Computed properties of ScSb3Se6 (R3m)

The starting structure is that of BiSb3Te6 (R3m), with Bi replaced by Sc and Te replaced by Se.

Our DFT code relaxed the cell in r2SCAN+D3(BJ), with our DFT code's soft PAW datasets, plane waves to 500 eV, Gaussian smearing of 0.02 eV. A copy was also relaxed with rVV10 (our DFT code) and the machine-learned potential PET-OMat-S+D3(BJ).

Computing times, on virtual CPUs of a shared AMD EPYC server
Method | k-points | One run
r2SCAN+D3(BJ) (our DFT code) | 7×7×7 | 2.8 min on 1 CPU
rVV10 (our DFT code) | 7×7×7 | 2 min on 1 CPU
r2SCAN+rVV10 (VASP) | 7×7×7 | not given
mBEEF (VASP) | 7×7×7 | not given
r2SCAN0 (VASP) | 4×4×4 | not given
HSE06+D3(BJ) (VASP) | 4×4×4 | not given
G0W0@PBEsol (VASP) | 3×3×3 | not given
PET-OMat-S+D3(BJ) | n/a | under 1 s on 1 CPU
One run is the wall time to compute the 10-atom cell from scratch, at fixed geometry with those k-points, plus any analysis of its bands, orbitals and charges, which differs between methods.

Spin-orbit coupling is left out of the properties listed below, though the crystal holds Sb.

The crystal is trigonal (R3m). Its primitive cell in fractional coordinates:
a, b, c = 3.979, 3.979, 19.347 Å; α, β, γ = 95.9°, 95.9°, 60°
Sc 0.8008 0.8008 0.4024
Se 0.3936 0.3936 0.1809
Se 0.891 0.891 0.6729
Se 0.1119 0.1119 0.3356
Se 0.607 0.607 0.8211
Se 0 0 0.0001
Se 0.4967 0.4967 0.4902
Sb 0.3011 0.3011 0.9032
Sb 0.7001 0.7001 0.1004
Sb 0.1978 0.1978 0.5934

Property | r2SCAN+D3(BJ) | rVV10 | PET-OMat-S+D3(BJ)
Band gap (eV) | 0.58 | 0.34 | n/a
Formation energy (eV/atom) | −0.681 | −0.595 | −0.617
Volume per atom (Å³) | 26.34 | 27.38 | 25.85
Bulk modulus (GPa) | n/a | n/a | 36
Harmonic-mean electron mass (m_e) | 0.227 | 0.270 | n/a

In r2SCAN+D3(BJ) the gap is direct; the valence edge is mainly Se p. r2SCAN0 typically makes a semiconductor's gap 0.7 eV too wide. The hybrid r2SCAN0 in the program VASP disagrees on the band gap, giving 1.39 eV. evGW0@r2SCAN in the program VASP has no result, as it failed a test of convergence.

At 0 K, r2SCAN+D3(BJ) finds no imaginary vibration at the zone centre.